Relaxed structures: La2O3

In La2O3, every O atom was replaced by S or Se. Each began in the structure of La2O3, and the atoms and the lattice relaxed within its symmetry.

La2O3 (R-3c), relaxed in optB88-vdW (CP2K):
{"group": "R-3c", "cell": {"a": 6.281, "c": 15.708}, "sites": [["La", "12c", 0, 0, 0.1371], ["O", "18e", 0, 0.2861, 0.75]]}

La2S3 (R-3c), relaxed in r2SCAN (our DFT code):
{"group": "R-3c", "cell": {"a": 7.362, "c": 19.048}, "sites": [["La", "12c", 0, 0, 0.1443], ["S", "18e", 0, 0.2919, 0.25]]}

La2S3 (R-3c), relaxed in optB88-vdW (CP2K):
{"group": "R-3c", "cell": {"a": 7.383, "c": 18.908}, "sites": [["La", "12c", 0, 0, 0.1428], ["S", "18e", 0, 0.2909, 0.75]]}

La2Se3 (R-3c), relaxed in r2SCAN (our DFT code):
{"group": "R-3c", "cell": {"a": 7.641, "c": 19.985}, "sites": [["La", "12c", 0, 0, 0.1464], ["Se", "18e", 0, 0.2949, 0.75]]}

La2Se3 (R-3c), relaxed in PBEsol (our DFT code):
{"group": "R-3c", "cell": {"a": 7.577, "c": 19.501}, "sites": [["La", "12c", 0, 0, 0.1451], ["Se", "18e", 0, 0.2924, 0.25]]}

La2Se3 (R-3c), relaxed in optB88-vdW (CP2K):
{"group": "R-3c", "cell": {"a": 7.676, "c": 19.919}, "sites": [["La", "12c", 0, 0, 0.1454], ["Se", "18e", 0, 0.2948, 0.25]]}
